Crystal record: Pb3Hg4STe6 (R3m)

Pb3Hg4STe6 was derived from Cd3Hg4STe6 (R3m; itself made from HgTe by substitution) by replacing Cd by Pb.

How was it computed?
VASP relaxed the cell in r2SCAN, with PBE PAW potentials (S, Te, Hg, Pb_d), a 450 eV cutoff, Gaussian smearing of 0.02 eV. That geometry also served for the hybrid HSE06 (VASP). A copy was also relaxed with PBEsol (VASP).

Computing times, on virtual CPUs of a shared AMD EPYC server
Method | k-points | One run
r2SCAN (VASP) | 6×6×6 | 7.4 min on 16 CPUs
PBEsol (VASP) | 6×6×6 | 3.3 min on 8 CPUs
mBEEF (VASP) | 6×6×6 | 5.7 min on 8 CPUs
HSE06 (VASP) | 3×3×3 | 13 min on 16 CPUs
One run is the wall time to compute the 14-atom cell from scratch, at fixed geometry with those k-points, plus any analysis of its bands, orbitals and charges, which differs between methods.

A machine-learned potential finds that this structure, once disturbed, distorts and gains at least 52 meV per atom. Spin-orbit coupling is left out of the properties listed below, though the crystal holds Hg, Pb and Te. The formation energy's elemental references include the S8 molecule.

Where are the atoms?
The crystal is trigonal (R3m). Its primitive cell in fractional coordinates:
a, b, c = 4.671, 4.671, 28.969 Å; α, β, γ = 94.62°, 94.62°, 60°
S 0.8242 0.8242 0.4727
Pb 0.2817 0.2817 0.845
Pb 0.1484 0.1484 0.4451
Pb 0.7158 0.7158 0.1475
Te 0.9657 0.9657 0.8972
Te 0.2424 0.2424 0.7273
Te 0.5316 0.5316 0.5949
Te 0.1105 0.1105 0.3314
Te 0.3999 0.3999 0.1996
Te 0.6765 0.6765 0.0296
Hg 0.9995 0.9995 0.9984
Hg 0.5651 0.5651 0.6954
Hg 0.855 0.855 0.565
Hg 0.4337 0.4337 0.301

What does the calculation predict?
Property | r2SCAN | HSE06 | PBEsol
Band gap (eV) | 0.20 | 0.70 | 0.02
Formation energy (eV/atom) | −0.228 | n/a | −0.128
Volume per atom (Å³) | 38.93 | n/a | 37.76

The r2SCAN gap is so narrow that the bands may be crossed or inverted.

What is known of its stability?
At 0 K, the machine-learned potential PET-OMAD-S finds a vibration that is very soft or unstable.